Sr2Cu5Cd5 (P-6m2)

Sr2Cu5Cd5 was built from Sr2Pd5Cd5 (P-6m2; itself made from SrAg5 by substitution) by replacing Pd by Pt, then replacing Pt by Cu.

Quantum ESPRESSO relaxed the cell in PBE, with GBRV 1.5 ultrasoft PBE pseudopotentials, cutoffs of 50 Ry for the orbitals and 400 Ry for the density, and Gaussian smearing of 0.1 eV. A copy was also relaxed with the machine-learned potential SevenNet-l3i5.

Computing times, on virtual CPUs of a shared server
Method | k-points | One run
PBE (Quantum ESPRESSO) | 7×7×4 | 3.8 min on 8 CPUs
SevenNet-l3i5 | n/a | under 1 s on 1 CPU
One run is the wall time to compute the 12-atom cell from scratch, at fixed geometry with those k-points, plus any analysis of its bands, orbitals and charges, which differs between methods.

The density of states is a broadened average over interpolated bands, and can be 20% or more from the value at the Fermi level itself. In a related crystal, the density of states within 0.4 eV of E_F still moved on a denser k-mesh.

Formation energy (eV/atom): PBE gives −0.092, SevenNet-l3i5 gives −0.101
Volume per atom (Å³): PBE gives 21.20, SevenNet-l3i5 gives 21.22
Bulk modulus (GPa): SevenNet-l3i5 gives 54
Density of states within 0.4 eV of E_F (states/eV per atom): PBE gives 0.46

It has no band gap in PBE.

At 0 K, SevenNet-l3i5 finds no imaginary vibration in a supercell of 48 atoms.

The crystal is hexagonal (P-6m2). Its primitive cell in fractional coordinates:
a, b, c = 5.866, 5.866, 8.536 Å; α, β, γ = 90°, 90°, 120°
Sr 0 0 0.7667
Sr 0 0 0.2333
Cu 0.4761 0.9522 0
Cu 0.4761 0.5239 0
Cu 0.0478 0.5239 0
Cu 0.3333 0.6667 0.7613
Cu 0.3333 0.6667 0.2387
Cd 0.6667 0.3333 0.7855
Cd 0.6667 0.3333 0.2145
Cd 0.498 0.996 0.5
Cd 0.498 0.502 0.5
Cd 0.004 0.502 0.5